HfAuAl (F-43m)

The starting structure is that of Al2Cu (I4/mmm), with Cu replaced by Au and half of the Al replaced by Hf in one ordered arrangement.

Method
Structure relaxed by PBEsol in the program Quantum ESPRESSO. Also run on that structure: the hybrid HSE06 (VASP). Relaxed separately: the machine-learned potential PET-OMat-S and r2SCAN (VASP).

Computing times, on virtual CPUs of a shared server
Method | k-points | One run
PBEsol (Quantum ESPRESSO) | 12×12×12 | 85 s on 1 CPU
r2SCAN (VASP) | 12×12×12 | not given
HSE06 (VASP) | 7×7×7 | not given
PET-OMat-S | n/a | under 1 s on 1 CPU
One run is the wall time to compute the 3-atom cell from scratch, at fixed geometry with those k-points, plus any analysis of its bands, orbitals and charges, which differs between methods.

The HSE06 k-mesh misses a band edge, which was reached by a step of 0.08 eV along the PBEsol bands. In r2SCAN, the valence edge lies off the points of symmetry and was only roughly located, which at times puts the hole mass 10% or more off.

Properties
Property | Method and value
Band gap (eV) | PBEsol gives 0.64, HSE06 gives 0.98, r2SCAN gives 0.82
Formation energy (eV/atom) | PBEsol gives −0.541, PET-OMat-S gives −0.526
Volume per atom (Å³) | PBEsol gives 19.98, PET-OMat-S gives 20.66, r2SCAN gives 20.23
Bulk modulus (GPa) | PBEsol gives 137, PET-OMat-S gives 128
Harmonic-mean electron mass (m_e) | r2SCAN gives 0.384
Harmonic-mean hole mass (m_e) | r2SCAN gives 0.94
Shear modulus (GPa) | PBEsol gives 63, PET-OMat-S gives 49
Debye temperature from elasticity (K) | PBEsol gives 292, PET-OMat-S gives 261
Highest TO phonon at Γ (cm⁻¹) | PBEsol gives 261, PET-OMat-S gives 246, r2SCAN gives 258

Stability
At 0 K, PBEsol finds no imaginary vibration at the zone centre.

Structure
The crystal is cubic (F-43m). Its primitive cell in extended XYZ format, in Å:
3
Lattice="-2.1964 2.1964 3.1061 2.1964 -2.1964 3.1061 2.1964 2.1964 -3.1061" pbc="T T T"
Al 2.196 0 1.553
Hf 0 2.196 1.553
Au 0 0 3.106